Relaxed structures: SrTi2HfO6

Hydrostatic pressure was applied to SrTi2HfO6. The atoms and the lattice relaxed at each pressure.

SrTi2HfO6 (R32), at 1.5 GPa, spin-polarized, relaxed in PBE:
{"group": "R32", "cell": {"a": 5.581, "c": 13.133}, "sites": [["Hf", "3b", 0, 0, 0.5], ["O", "9d", 0, 0.4297, 0], ["O", "9e", 0, 0.6344, 0.5], ["Sr", "3a", 0, 0, 0], ["Ti", "6c", 0, 0, 0.2571]]}

SrTi2HfO6 (R32), at 3 GPa, spin-polarized, relaxed in PBE:
{"group": "R32", "cell": {"a": 5.57, "c": 13.049}, "sites": [["Hf", "3b", 0, 0, 0.5], ["O", "9d", 0, 0.4293, 0], ["O", "9e", 0, 0.6336, 0.5], ["Sr", "3a", 0, 0, 0], ["Ti", "6c", 0, 0, 0.257]]}

SrTi2HfO6 (R32), at 6 GPa, spin-polarized, relaxed in PBE:
{"group": "R32", "cell": {"a": 5.552, "c": 12.891}, "sites": [["Hf", "3b", 0, 0, 0.5], ["O", "9d", 0, 0.4285, 0], ["O", "9e", 0, 0.6321, 0.5], ["Sr", "3a", 0, 0, 0], ["Ti", "6c", 0, 0, 0.2568]]}
